Relaxed structures: CdZn3Se3Te

Films of CdZn3Se3Te with (11-20) faces were cut to different thicknesses. Each has the bulk's composition, and bare surfaces. Indices refer to the conventional cell of the ordered crystal (P3m1). The in-plane lattice was held at the bulk's, and all atoms relaxed.

CdZn3Se3Te (P3m1), relaxed in HSE06:
{"group": "P3m1", "cell": {"a": 4.162, "c": 13.844}, "sites": [["Cd", "1a", 0, 0, 0.5167], ["Se", "1a", 0, 0, 0.1752], ["Se", "1a", 0, 0, 0.7069], ["Se", "1b", "1/3", "2/3", 0.941], ["Te", "1b", "1/3", "2/3", 0.4214], ["Zn", "1a", 0, 0, 0.9965], ["Zn", "1b", "1/3", "2/3", 0.2299], ["Zn", "1b", "1/3", "2/3", 0.7623]]}

CdZn3Se3Te (P3m1), relaxed in PBEsol:
{"group": "P3m1", "cell": {"a": 4.106, "c": 13.724}, "sites": [["Cd", "1a", 0, 0, 0.518], ["Se", "1a", 0, 0, 0.1749], ["Se", "1a", 0, 0, 0.7076], ["Se", "1b", "1/3", "2/3", 0.9411], ["Te", "1b", "1/3", "2/3", 0.4202], ["Zn", "1a", 0, 0, 0.9963], ["Zn", "1b", "1/3", "2/3", 0.2292], ["Zn", "1b", "1/3", "2/3", 0.7626]]}

The (11-20) surface of CdZn3Se3Te (P3m1), 4.1 Å film, relaxed in HSE06:
16
Lattice="13.8421 0 0 0 7.2092 0 0 0 15.0546" pbc="T T F"
Te 8.064 3.555 5.941
Se 4.304 5.954 6.446
Se 0.956 3.747 6.456
Se 11.439 5.966 6.481
Zn 10.377 3.891 7.079
Zn 3.217 3.965 7.233
Cd 6.769 5.64 7.218
Zn 13.703 5.731 7.239
Zn 3.217 0.36 7.821
Cd 6.769 2.036 7.837
Zn 13.703 2.126 7.816
Zn 10.377 0.286 7.976
Se 0.956 0.142 8.598
Se 4.304 2.349 8.609
Se 11.439 2.361 8.573
Te 8.064 7.16 9.113

The (11-20) surface of CdZn3Se3Te (P3m1), 4.1 Å film, relaxed in PBEsol:
16
Lattice="13.7238 0 0 0 7.1113 0 0 0 15.0546" pbc="T T F"
Te 8.006 3.529 5.94
Se 0.949 3.707 6.447
Se 4.265 5.858 6.438
Se 11.346 5.875 6.472
Zn 10.286 3.826 7.096
Zn 3.185 3.896 7.247
Cd 6.706 5.572 7.248
Zn 13.584 5.663 7.254
Zn 3.185 0.34 7.808
Cd 6.706 2.017 7.807
Zn 13.584 2.108 7.801
Zn 10.286 0.271 7.958
Se 0.949 0.151 8.608
Se 4.265 2.302 8.616
Se 11.346 2.32 8.582
Te 8.006 7.085 9.115

The (11-20) surface of CdZn3Se3Te (P3m1), 4.1 Å film, relaxed in r2SCAN:
16
Lattice="13.8093 0 0 0 7.1657 0 0 0 15.0546" pbc="T T F"
Te 8.059 3.531 5.925
Se 0.953 3.734 6.466
Se 4.29 5.917 6.455
Se 11.413 5.928 6.492
Zn 10.35 3.863 7.077
Zn 3.203 3.943 7.24
Cd 6.756 5.598 7.235
Zn 13.665 5.703 7.247
Zn 3.203 0.361 7.814
Cd 6.756 2.015 7.819
Zn 13.665 2.12 7.808
Zn 10.35 0.28 7.977
Se 0.953 0.152 8.589
Se 4.29 2.335 8.599
Se 11.413 2.345 8.563
Te 8.059 7.113 9.13

The (11-20) surface of CdZn3Se3Te (P3m1), 6.2 Å film, relaxed in HSE06:
24
Lattice="13.8421 0 0 0 7.2092 0 0 0 17.1091" pbc="T T F"
Te 8.022 3.36 6.007
Se 4.117 6.11 6.419
Se 11.435 6.088 6.449
Se 0.875 3.543 6.46
Cd 6.636 5.626 6.667
Zn 10.377 3.977 6.899
Zn 3.157 3.996 6.995
Zn 13.721 5.653 6.984
Se 0.917 0.039 8.555
Se 4.272 2.443 8.555
Se 11.399 2.433 8.555
Zn 0.103 2.477 8.555
Cd 7.034 2.554 8.555
Te 8.021 7.137 8.555
Zn 3.477 7.186 8.555
Zn 10.741 7.162 8.555
Zn 3.157 3.996 10.114
Zn 13.721 5.653 10.125
Zn 10.377 3.977 10.21
Cd 6.636 5.626 10.442
Se 0.875 3.543 10.649
Se 4.117 6.11 10.69
Se 11.435 6.088 10.66
Te 8.022 3.36 11.102

The (11-20) surface of CdZn3Se3Te (P3m1), 6.2 Å film, relaxed in PBEsol:
24
Lattice="13.7238 0 0 0 7.1113 0 0 0 17.1091" pbc="T T F"
Te 7.967 3.307 6.025
Se 4.077 6.033 6.432
Se 0.868 3.489 6.473
Se 11.342 6.008 6.462
Cd 6.572 5.531 6.735
Zn 10.282 3.929 6.951
Zn 3.121 3.951 7.05
Zn 13.598 5.566 7.041
Se 0.921 0.061 8.555
Se 4.242 2.389 8.555
Se 11.312 2.379 8.555
Zn 0.099 2.46 8.555
Cd 6.965 2.564 8.555
Zn 10.647 7.046 8.555
Zn 3.447 7.071 8.555
Te 7.968 7.072 8.555
Zn 3.121 3.951 10.059
Zn 13.598 5.566 10.068
Zn 10.282 3.929 10.158
Cd 6.572 5.531 10.374
Se 0.868 3.489 10.636
Se 11.342 6.008 10.647
Se 4.077 6.033 10.677
Te 7.967 3.307 11.084

The (11-20) surface of CdZn3Se3Te (P3m1), 6.2 Å film, relaxed in r2SCAN:
24
Lattice="13.8093 0 0 0 7.1657 0 0 0 17.1091" pbc="T T F"
Te 8.022 3.334 6
Se 4.096 6.075 6.43
Se 0.874 3.524 6.474
Se 11.416 6.048 6.462
Cd 6.612 5.579 6.688
Zn 10.352 3.956 6.924
Zn 3.138 3.979 7.028
Zn 13.685 5.614 7.018
Se 0.918 0.052 8.555
Se 4.263 2.422 8.555
Se 11.376 2.41 8.555
Zn 0.096 2.468 8.555
Cd 7.025 2.561 8.555
Zn 3.462 7.142 8.555
Te 8.014 7.098 8.555
Zn 10.714 7.112 8.555
Zn 3.138 3.979 10.081
Zn 13.685 5.614 10.091
Zn 10.352 3.956 10.185
Cd 6.612 5.579 10.421
Se 0.874 3.524 10.635
Se 11.416 6.048 10.647
Se 4.096 6.075 10.679
Te 8.022 3.334 11.109

The (11-20) surface of CdZn3Se3Te (P3m1), 8.2 Å film, relaxed in HSE06:
32
Lattice="13.8421 0 0 0 7.2092 0 0 0 19.1637" pbc="T T F"
Te 8.056 3.431 5.806
Se 4.111 6.06 6.434
Se 0.85 3.581 6.464
Se 11.422 6.054 6.495
Cd 6.632 5.588 6.723
Zn 10.334 3.958 6.952
Zn 3.104 3.996 7.106
Zn 13.684 5.644 7.129
Cd 6.911 2.492 8.192
Zn 3.445 0 8.485
Zn 0.077 2.442 8.471
Zn 10.67 7.199 8.504
Se 0.909 0.045 8.62
Se 4.23 2.417 8.574
Se 11.4 2.415 8.554
Te 7.982 7.157 8.563
Se 0.909 3.65 10.544
Te 7.982 3.552 10.601
Se 4.23 6.022 10.59
Se 11.4 6.019 10.609
Zn 3.445 3.604 10.679
Zn 10.67 3.595 10.659
Zn 0.077 6.046 10.692
Cd 6.911 6.096 10.972
Zn 13.684 2.04 12.034
Zn 3.104 0.392 12.057
Zn 10.334 0.353 12.212
Cd 6.632 1.984 12.44
Se 11.422 2.45 12.669
Se 4.111 2.456 12.729
Se 0.85 7.186 12.7
Te 8.056 7.036 13.358

The (11-20) surface of CdZn3Se3Te (P3m1), 8.2 Å film, relaxed in PBEsol:
32
Lattice="13.7238 0 0 0 7.1113 0 0 0 19.1637" pbc="T T F"
Te 8.006 3.386 5.818
Se 0.836 3.528 6.493
Se 4.078 5.978 6.473
Se 11.323 5.979 6.533
Cd 6.572 5.479 6.82
Zn 10.238 3.907 7.003
Zn 3.061 3.95 7.163
Zn 13.557 5.559 7.194
Cd 6.846 2.488 8.185
Zn 0.077 2.422 8.499
Zn 3.419 7.096 8.515
Zn 10.575 7.091 8.537
Se 0.912 0.058 8.633
Se 4.198 2.37 8.581
Se 11.31 2.369 8.563
Te 7.921 7.082 8.596
Se 0.912 3.614 10.531
Zn 3.419 3.54 10.648
Te 7.921 3.527 10.568
Zn 10.575 3.536 10.627
Se 4.198 5.926 10.583
Se 11.31 5.925 10.601
Zn 0.077 5.977 10.665
Cd 6.846 6.044 10.979
Zn 3.061 0.394 12.001
Zn 13.557 2.003 11.97
Zn 10.238 0.351 12.161
Cd 6.572 1.923 12.343
Se 11.323 2.424 12.631
Se 4.078 2.423 12.691
Se 0.836 7.084 12.671
Te 8.006 6.942 13.345

The (11-20) surface of CdZn3Se3Te (P3m1), 8.2 Å film, relaxed in r2SCAN:
32
Lattice="13.8093 0 0 0 7.1657 0 0 0 19.1637" pbc="T T F"
Te 8.061 3.409 5.794
Se 0.846 3.561 6.486
Se 4.092 6.023 6.459
Se 11.402 6.018 6.522
Cd 6.611 5.533 6.756
Zn 10.31 3.935 6.973
Zn 3.083 3.978 7.139
Zn 13.647 5.605 7.165
Cd 6.895 2.495 8.181
Zn 0.074 2.433 8.487
Zn 3.431 7.161 8.502
Zn 10.644 7.152 8.522
Se 0.909 0.053 8.624
Se 4.217 2.398 8.575
Se 11.378 2.395 8.555
Te 7.972 7.12 8.57
Se 0.909 3.635 10.54
Te 7.972 3.537 10.594
Zn 10.644 3.569 10.642
Se 4.217 5.981 10.589
Se 11.378 5.978 10.609
Zn 3.431 3.578 10.662
Zn 0.074 6.016 10.677
Cd 6.895 6.078 10.983
Zn 3.083 0.395 12.025
Zn 13.647 2.022 11.999
Zn 10.31 0.352 12.191
Cd 6.611 1.95 12.407
Se 11.402 2.435 12.641
Se 4.092 2.44 12.705
Se 0.846 7.144 12.678
Te 8.061 6.991 13.37

The (11-20) surface of CdZn3Se3Te (P3m1), 10.3 Å film, relaxed in HSE06:
40
Lattice="13.8421 0 0 0 7.2092 0 0 0 21.2182" pbc="T T F"
Te 8.053 3.399 5.786
Se 4.07 6.062 6.445
Se 0.829 3.553 6.511
Se 11.418 6.053 6.497
Cd 6.597 5.572 6.577
Zn 10.32 3.96 6.944
Zn 3.085 3.99 7.111
Zn 13.673 5.631 7.12
Cd 6.905 2.509 8.208
Te 8.001 7.171 8.337
Zn 0.056 2.446 8.546
Zn 3.412 7.204 8.519
Zn 10.681 7.194 8.525
Se 0.894 0.053 8.595
Se 4.224 2.405 8.567
Se 11.384 2.414 8.566
Se 0.895 3.625 10.609
Zn 3.419 3.606 10.609
Te 7.965 3.553 10.609
Zn 10.634 3.629 10.609
Zn 0.106 6.033 10.609
Se 4.154 6.026 10.609
Se 11.436 6.023 10.609
Cd 6.809 6.099 10.609
Se 0.894 0.053 12.623
Zn 0.056 2.446 12.672
Se 4.224 2.405 12.651
Se 11.384 2.414 12.652
Zn 3.412 7.204 12.699
Zn 10.681 7.194 12.693
Te 8.001 7.171 12.881
Cd 6.905 2.509 13.01
Zn 3.085 3.99 14.107
Zn 13.673 5.631 14.098
Zn 10.32 3.96 14.274
Cd 6.597 5.572 14.641
Se 0.829 3.553 14.708
Se 11.418 6.053 14.721
Se 4.07 6.062 14.774
Te 8.053 3.399 15.432

The (11-20) surface of CdZn3Se3Te (P3m1), 10.3 Å film, relaxed in PBEsol:
40
Lattice="13.7238 0 0 0 7.1113 0 0 0 21.2182" pbc="T T F"
Te 8.003 3.343 5.825
Se 4.031 5.982 6.49
Se 11.321 5.975 6.543
Se 0.819 3.5 6.552
Cd 6.532 5.459 6.68
Zn 10.223 3.911 7.017
Zn 3.045 3.945 7.189
Zn 13.547 5.546 7.2
Cd 6.838 2.502 8.229
Te 7.946 7.091 8.365
Se 0.893 0.066 8.625
Zn 0.051 2.423 8.578
Se 4.19 2.361 8.598
Se 11.292 2.372 8.597
Zn 3.381 7.097 8.55
Zn 10.588 7.087 8.56
Te 7.908 3.509 10.609
Se 0.894 3.579 10.609
Zn 3.39 3.557 10.609
Zn 10.545 3.581 10.609
Se 4.118 5.941 10.609
Se 11.35 5.936 10.609
Zn 0.11 5.952 10.609
Cd 6.748 6.031 10.609
Se 0.893 0.066 12.594
Zn 0.051 2.423 12.64
Se 4.19 2.361 12.62
Se 11.292 2.372 12.621
Zn 3.381 7.097 12.668
Zn 10.588 7.087 12.658
Te 7.946 7.091 12.853
Cd 6.838 2.502 12.99
Zn 3.045 3.945 14.029
Zn 13.547 5.546 14.018
Zn 10.223 3.911 14.202
Cd 6.532 5.459 14.538
Se 0.819 3.5 14.666
Se 4.031 5.982 14.728
Se 11.321 5.975 14.676
Te 8.003 3.343 15.393

The (11-20) surface of CdZn3Se3Te (P3m1), 10.3 Å film, relaxed in r2SCAN:
40
Lattice="13.8093 0 0 0 7.1657 0 0 0 21.2182" pbc="T T F"
Te 8.061 3.375 5.782
Se 0.827 3.533 6.539
Se 4.051 6.023 6.473
Se 11.401 6.015 6.526
Cd 6.574 5.515 6.613
Zn 10.297 3.939 6.975
Zn 3.066 3.972 7.155
Zn 13.638 5.592 7.164
Cd 6.888 2.509 8.201
Te 7.995 7.132 8.342
Zn 10.658 7.148 8.541
Zn 3.395 7.159 8.536
Se 0.892 0.06 8.611
Zn 0.049 2.435 8.563
Se 4.21 2.385 8.582
Se 11.36 2.396 8.58
Te 7.953 3.531 10.609
Se 0.893 3.605 10.609
Zn 3.404 3.583 10.609
Zn 10.606 3.609 10.609
Zn 0.104 5.998 10.609
Se 4.133 5.987 10.609
Se 11.415 5.985 10.609
Cd 6.786 6.076 10.609
Se 0.892 0.06 12.608
Se 4.21 2.385 12.636
Se 11.36 2.396 12.638
Zn 0.049 2.435 12.655
Zn 10.658 7.148 12.677
Zn 3.395 7.159 12.682
Te 7.995 7.132 12.876
Cd 6.888 2.509 13.017
Zn 3.066 3.972 14.063
Zn 13.638 5.592 14.054
Zn 10.297 3.939 14.243
Cd 6.574 5.515 14.606
Se 0.827 3.533 14.679
Se 4.051 6.023 14.745
Se 11.401 6.015 14.693
Te 8.061 3.375 15.437
